Computed properties of Li2CrCoP2 (P-4m2)

Li2CrCoP2 was built from Li2MnCoP2 (P-4m2; itself made from LiFeAs by substitution) by replacing Mn by Cr.

How was it computed?
PBE: plane-wave DFT (VASP), gave the structure
PET-OMat-S: machine-learned potential, relaxed for itself

Computing times, on virtual CPUs of a shared server
Method | k-points | One run
PBE (VASP) | 9×9×6 | not given
SCAN (GPAW) | 9×9×6 | 4.1 min on 8 CPUs
PET-OMat-S | n/a | under 1 s on 1 CPU
One run is the wall time to compute the 6-atom cell from scratch, at fixed geometry with those k-points, plus any analysis of its bands, orbitals and charges, which differs between methods.

The density of states is a broadened average over interpolated bands, and can be 20% or more from the value at the Fermi level itself. The formation energy's elemental references include orthorhombic P. Bulk Li2CrCoP2 was computed with parallel spins. At its relaxed geometry under PBE, the lower of two antiparallel starts ends within 15 meV per magnetic atom, so the true order is left open.

Where are the atoms?
Tetragonal, P-4m2 (No. 115), with a = 3.717 Å, c = 6.021 Å
Li 2g (0, 1/2, 0.151)
P 2g (1/2, 0, 0.281)
Cr 1d (0, 0, 1/2)
Co 1c (1/2, 1/2, 1/2)

What is known of its stability?
At 0 K, PET-OMat-S finds no imaginary vibration in a supercell of 48 atoms.

What does the calculation predict?
Property | PBE | PET-OMat-S
Formation energy (eV/atom) | −0.637 | −0.616
Spin moment per atom (μB) | 0.28 | n/a
Volume per atom (Å³) | 13.87 | 13.85
Bulk modulus (GPa) | n/a | 61
Density of states at E_F (states/eV per atom) | 0.32 | n/a

It has no band gap in PBE, and the states at the Fermi level are mainly Co d and Cr d.